Relaxed structures: TlInS2

Shear strain was applied to TlInS2 between [0001] and [11-20]. The strain is the decrease of the right angle between them, in hundredths of a radian. Only the atoms relaxed in the strained cells.

TlInS2 (R-3m), relaxed in PBEsol (GPAW):
{"group": "R-3m", "cell": {"a": 3.838, "c": 21.916}, "sites": [["In", "3b", 0, 0, 0.5], ["S", "6c", 0, 0, 0.2322], ["Tl", "3a", 0, 0, 0]]}

TlInS2 (R-3m), +2.25% shear strain between [0001] and [11-20], relaxed in PBEsol (GPAW):
{"group": "P-1", "cell": {"a": 3.838, "b": 3.838, "c": 7.593, "alpha": 89.38, "beta": 76.0, "gamma": 60.0}, "sites": [["In", "1g", 0, 0.5, 0.5], ["S", "2i", 0.461, 0.7715, 0.3034], ["Tl", "1a", 0, 0, 0]]}

TlInS2 (R-3m), +4.5% shear strain between [0001] and [11-20], relaxed in PBEsol (GPAW):
{"group": "P-1", "cell": {"a": 3.839, "b": 3.839, "c": 7.553, "alpha": 88.76, "beta": 76.56, "gamma": 60.01}, "sites": [["In", "1g", 0, 0.5, 0.5], ["S", "2i", 0.4578, 0.7756, 0.3034], ["Tl", "1a", 0, 0, 0]]}

TlInS2 (R-3m), +6.75% shear strain between [0001] and [11-20], relaxed in PBEsol (GPAW):
{"group": "P-1", "cell": {"a": 3.839, "b": 3.839, "c": 7.513, "alpha": 88.13, "beta": 77.13, "gamma": 60.03}, "sites": [["In", "1g", 0, 0.5, 0.5], ["S", "2i", 0.4548, 0.7801, 0.3034], ["Tl", "1a", 0, 0, 0]]}
